Relaxed structures: Cu2TlTe2

Films of Cu2TlTe2 with (100) faces were cut to different thicknesses. Each has the bulk's composition, and bare surfaces. Indices refer to the conventional cell of the ordered crystal (I4/mmm). The in-plane lattice was held at the bulk's, and all atoms relaxed.

The (100) surface of Cu2TlTe2 (I4/mmm), 3.9 Å film, relaxed in PBEsol:
10
Lattice="15.3338 0 0 0 3.9146 0 0 0 14.9572" pbc="T T F"
Te 1.992 1.957 6.525
Tl 7.667 1.957 6.466
Te 13.341 1.957 6.525
Cu 3.231 0 7.315
Cu 12.102 0 7.315
Cu 4.436 1.957 7.642
Cu 10.898 1.957 7.642
Te 5.674 0 8.432
Te 9.659 0 8.432
Tl 0 0 8.491

The (100) surface of Cu2TlTe2 (I4/mmm), 3.9 Å film, relaxed in r2SCAN:
10
Lattice="15.4938 0 0 0 4.0182 0 0 0 14.9572" pbc="T T F"
Te 2.095 2.009 6.462
Te 13.399 2.009 6.462
Tl 7.747 2.009 6.582
Cu 3.317 0 7.221
Cu 12.177 0 7.221
Cu 4.43 2.009 7.736
Cu 11.064 2.009 7.736
Tl 0 0 8.376
Te 5.652 0 8.496
Te 9.842 0 8.496

The (100) surface of Cu2TlTe2 (I4/mmm), 5.9 Å film, relaxed in PBEsol:
15
Lattice="15.3338 0 0 0 3.9146 0 0 0 16.9144" pbc="T T F"
Te 2.22 1.957 6.248
Te 13.113 1.957 6.248
Tl 7.667 1.957 6.566
Cu 3.506 0 7.058
Cu 11.828 0 7.058
Tl 0 0 8.457
Te 5.695 0 8.457
Te 9.639 0 8.457
Cu 3.756 1.957 8.457
Cu 11.578 1.957 8.457
Cu 3.506 0 9.856
Cu 11.828 0 9.856
Tl 7.667 1.957 10.349
Te 2.22 1.957 10.667
Te 13.113 1.957 10.667

The (100) surface of Cu2TlTe2 (I4/mmm), 5.9 Å film, relaxed in r2SCAN:
15
Lattice="15.4938 0 0 0 4.0182 0 0 0 16.9144" pbc="T T F"
Te 2.333 2.009 6.216
Te 13.161 2.009 6.216
Tl 7.747 2.009 6.508
Cu 3.536 0 7.084
Cu 11.958 0 7.084
Tl 0 0 8.457
Te 5.765 0 8.457
Te 9.729 0 8.457
Cu 3.832 2.009 8.457
Cu 11.661 2.009 8.457
Cu 3.536 0 9.83
Cu 11.958 0 9.83
Tl 7.747 2.009 10.406
Te 2.333 2.009 10.699
Te 13.161 2.009 10.699

The (100) surface of Cu2TlTe2 (I4/mmm), 7.8 Å film, relaxed in PBEsol:
20
Lattice="15.3338 0 0 0 3.9146 0 0 0 18.8717" pbc="T T F"
Te 2.433 1.957 6.188
Te 12.901 1.957 6.188
Tl 7.667 1.957 6.683
Cu 3.629 0 7.133
Cu 11.705 0 7.133
Tl 0 0 7.724
Te 5.723 0 8.581
Te 9.611 0 8.581
Cu 3.957 1.957 8.573
Cu 11.377 1.957 8.573
Cu 3.71 0 10.298
Cu 11.624 0 10.298
Te 1.944 1.957 10.291
Te 13.39 1.957 10.291
Tl 7.667 1.957 11.148
Cu 4.038 1.957 11.739
Cu 11.296 1.957 11.739
Tl 0 0 12.189
Te 5.234 0 12.684
Te 10.1 0 12.684

The (100) surface of Cu2TlTe2 (I4/mmm), 7.8 Å film, relaxed in r2SCAN:
20
Lattice="15.4938 0 0 0 4.0182 0 0 0 18.8717" pbc="T T F"
Te 2.403 2.009 6.047
Te 13.091 2.009 6.047
Tl 7.747 2.009 6.834
Cu 3.59 0 6.935
Cu 11.904 0 6.935
Tl 0 0 7.649
Cu 3.9 2.009 8.347
Cu 11.594 2.009 8.347
Te 5.6 0 8.512
Te 9.894 0 8.512
Te 2.147 2.009 10.36
Te 13.347 2.009 10.36
Cu 3.847 0 10.525
Cu 11.647 0 10.525
Tl 7.747 2.009 11.223
Cu 4.157 2.009 11.937
Cu 11.336 2.009 11.937
Tl 0 0 12.038
Te 5.344 0 12.824
Te 10.15 0 12.824
